Relaxed structures: PbI2

In PbI2, every Pb atom was replaced by Cd, Sn or Ba. Each began in the structure of PbI2, and the atoms and the lattice relaxed within its symmetry.

PbI2 (R-3m), relaxed in rVV10:
{"group": "R-3m", "cell": {"a": 4.605, "c": 41.951}, "sites": [["I", "6c", 0, 0, 0.1209], ["I", "6c", 0, 0, 0.2876], ["Pb", "3a", 0, 0, 0], ["Pb", "3b", 0, 0, 0.5]]}

SnI2 (R-3m), relaxed in rVV10:
{"group": "R-3m", "cell": {"a": 4.533, "c": 41.871}, "sites": [["I", "6c", 0, 0, 0.1213], ["I", "6c", 0, 0, 0.288], ["Sn", "3a", 0, 0, 0], ["Sn", "3b", 0, 0, 0.5]]}

BaI2 (R-3m), relaxed in rVV10:
{"group": "R-3m", "cell": {"a": 5.242, "c": 37.643}, "sites": [["Ba", "3a", 0, 0, 0], ["Ba", "3b", 0, 0, 0.5], ["I", "6c", 0, 0, 0.1212], ["I", "6c", 0, 0, 0.2882]]}

SnI2 (R-3m), held on the lattice of PbI2, relaxed in rVV10:
{"group": "R-3m", "cell": {"a": 4.605, "c": 41.957}, "sites": [["I", "6c", 0, 0, 0.122], ["I", "6c", 0, 0, 0.2887], ["Sn", "3a", 0, 0, 0], ["Sn", "3b", 0, 0, 0.5]]}
